Trigonal Cd2Be4S5Se from first principles

This crystal was modelled from Hg2Zn4S5Se (R3m; itself made from ZnS by substitution) by replacing Hg by Cd, then replacing Zn by Be.

The DFT code relaxed the cell in HSE06, with the DFT code's soft PAW datasets, plane waves to 420 eV, Gaussian smearing of 0.02 eV, and energies, forces and stresses corrected to twice the k-points along each axis by r2SCAN's change. A copy was also relaxed with r2SCAN and the machine-learned potential PET-OMAD-S.

Computing times, on virtual CPUs of a shared AMD EPYC server
Method | k-points | One run
HSE06 | 4×4×4 | 86 s on 2 CPUs
r2SCAN | 7×7×7 | 88 s on 1 CPU
r2SCAN+D3(BJ) | 7×7×7 | 53 s on 1 CPU
PBE0 | 4×4×4 | 86 s on 2 CPUs
PET-OMAD-S | n/a | under 1 s on 1 CPU
One run is the wall time to compute the 12-atom cell from scratch, at fixed geometry with those k-points, plus any analysis of its bands, orbitals and charges, which differs between methods. Semilocal runs correct the energies, forces and stresses of HSE06 and PBE0 for a coarse k-mesh, and a single run's time leaves them out.

The formation energy's elemental references include the S8 molecule. The HSE06 k-mesh is coarse, which can put its gap about 0.05 eV off.

{"space_group": "R3m (No. 160, hexagonal axes)", "abc_angstrom": [3.676, 3.676, 55.781], "angles": [90, 90, 120], "sites": [["S", "3a", 0, 0, 0.3941], ["S", "3a", 0, 0, 0.9625], ["S", "3a", 0, 0, 0.5805], ["S", "3a", 0, 0, 0.7945], ["S", "3a", 0, 0, 0.6786], ["Be", "3a", 0, 0, 0.8315], ["Be", "3a", 0, 0, 0.6174], ["Be", "3a", 0, 0, 0.7158], ["Be", "3a", 0, 0, 0.9998], ["Se", "3a", 0, 0, 0.1782], ["Cd", "3a", 0, 0, 0.4389], ["Cd", "3a", 0, 0, 0.2248]]}

Property | Method and value
Band gap (eV) | HSE06 gives 2.93, r2SCAN gives 2.33
Formation energy (eV/atom) | HSE06 gives −0.896, r2SCAN gives −0.940, PET-OMAD-S gives −0.802
Volume per atom (Å³) | HSE06 gives 18.13, r2SCAN gives 18.21, PET-OMAD-S gives 17.83
Bulk modulus (GPa) | PET-OMAD-S gives 74

In HSE06 the gap is direct.

At 0 K, HSE06 finds no imaginary vibration at the zone centre.